Relaxed structures: ZnNi2O4

Biaxial strain was applied to ZnNi2O4 in the (111) plane. Positive strain is tensile. Indices refer to the conventional cell of the ordered crystal (Fd-3m). The atoms and the rest of the lattice relaxed, so that the only stress is the imposed one.

ZnNi2O4 (Fd-3m), -2% biaxial strain in the (111) plane, spin-polarized, relaxed in PBEsol (VASP):
{"group": "R-3m", "cell": {"a": 5.654, "c": 14.424}, "sites": [["Ni", "3b", 0, 0, 0.5], ["Ni", "9e", 0, 0.5, 0], ["O", "6c", 0, 0, 0.2658], ["O", "18h", 0.035, 0.5175, 0.252], ["Zn", "6c", 0, 0, 0.1302]]}

ZnNi2O4 (Fd-3m), -1% biaxial strain in the (111) plane, spin-polarized, relaxed in PBEsol (VASP):
{"group": "R-3m", "cell": {"a": 5.711, "c": 14.273}, "sites": [["Ni", "3a", 0, 0, 0], ["Ni", "9d", 0, 0.5, 0.5], ["O", "6c", 0, 0, 0.2355], ["O", "18h", 0.0356, 0.5178, 0.7534], ["Zn", "6c", 0, 0, 0.3726]]}

ZnNi2O4 (Fd-3m), +1% biaxial strain in the (111) plane, spin-polarized, relaxed in PBEsol (VASP):
{"group": "R-3m", "cell": {"a": 5.827, "c": 13.997}, "sites": [["Ni", "3a", 0, 0, 0], ["Ni", "9d", 0, 0.5, 0.5], ["O", "6c", 0, 0, 0.2372], ["O", "18h", 0.0366, 0.5183, 0.7554], ["Zn", "6c", 0, 0, 0.3771]]}

ZnNi2O4 (Fd-3m), +2% biaxial strain in the (111) plane, spin-polarized, relaxed in PBEsol (VASP):
{"group": "R-3m", "cell": {"a": 5.885, "c": 13.865}, "sites": [["Ni", "3b", 0, 0, 0.5], ["Ni", "9e", 0, 0.5, 0], ["O", "6c", 0, 0, 0.2621], ["O", "18h", 0.0371, 0.5185, 0.2561], ["Zn", "6c", 0, 0, 0.121]]}

ZnNi2O4 (Fd-3m), +2% biaxial strain in the (111) plane, other dimensions held, spin-polarized, relaxed in PBEsol (VASP):
{"group": "R-3m", "cell": {"a": 5.885, "c": 14.131}, "sites": [["Ni", "3a", 0, 0, 0], ["Ni", "9d", 0, 0.5, 0.5], ["O", "6c", 0, 0, 0.2367], ["O", "18h", 0.0379, 0.519, 0.7555], ["Zn", "6c", 0, 0, 0.377]]}
